Computed properties of Mg3RhAg2 (P4/mmm)

This crystal was built from Mg3AuAg2 (P4/mmm) by replacing Au by Rh.

Method
We optimised the atoms and lattice with plane-wave r2SCAN in our DFT code, keeping the symmetry. For comparison we relaxed it with the hybrid HSE06 (our DFT code).

Computing times, on virtual CPUs of a shared AMD EPYC server
Method | k-points | One run
r2SCAN (our DFT code) | 11×11×4 | 42 s on 1 CPU
r2SCAN+SOC (our DFT code) | 11×11×4 | 93 s on 2 CPUs
MS-PBEl (VASP) | 11×11×4 | not given
HSE06 (our DFT code) | 9×9×3 | 35 s on 4 CPUs
One run is the wall time to compute the 6-atom cell from scratch, at fixed geometry with those k-points, plus any analysis of its bands, orbitals and charges, which differs between methods.

The plasma energy is the unscreened one, from the bands' slopes on the Fermi surface, which was sampled on a fine grid of its own, and not on the k-mesh. It is not the plasmon's energy, which is shifted by transitions between bands. Among metals that have been measured, Drude fits to optical data mostly come within 10% of such values for simple and noble metals. They are up to about 40% lower for transition metals and their compounds, and lower still for strongly correlated ones. The mean over directions is a root mean square. The resistivity is only the part that phonons cause in a perfect, ordered crystal, by the Boltzmann equation with harmonic phonons and no thermal expansion. In tests, half of 74 compounds measured 1.1 to 2 times r2SCAN's value, or 1.2 to 2.1 times PBEsol's, in part from their defects. A quarter measured more, carbides often several times as much, and a few about a third less than was computed. The mean over directions is the inverse of the mean conductivity, and is near a polycrystal's value. HSE06 tends to make a metal's bands too wide and its moments too large, so a GGA is often nearer to measurement.

Properties
Formation energy (eV/atom): r2SCAN gives −0.323, HSE06 gives −0.395
Volume per atom (Å³): r2SCAN gives 16.92, HSE06 gives 17.16
Resistivity from phonons at 300 K (mean over directions), in μΩ cm: r2SCAN gives 5.50
Drude plasma energy (mean over directions), in eV: r2SCAN gives 6.26

It has no band gap in r2SCAN. It has none in HSE06 either.

Stability
At 0 K, r2SCAN finds no imaginary vibration in a supercell of 192 atoms.

Structure
data_Mg3RhAg2
_symmetry_space_group_name_H-M 'P4/mmm'
_symmetry_Int_Tables_number 123
_cell_length_a 3.153
_cell_length_b 3.153
_cell_length_c 10.213
_cell_angle_alpha 90
_cell_angle_beta 90
_cell_angle_gamma 90
loop_
_atom_site_label
_atom_site_fract_x
_atom_site_fract_y
_atom_site_fract_z
Mg1 0 0 0
Mg2 0 0 0.3564
Ag1 0.5 0.5 0.18
Rh1 0.5 0.5 0.5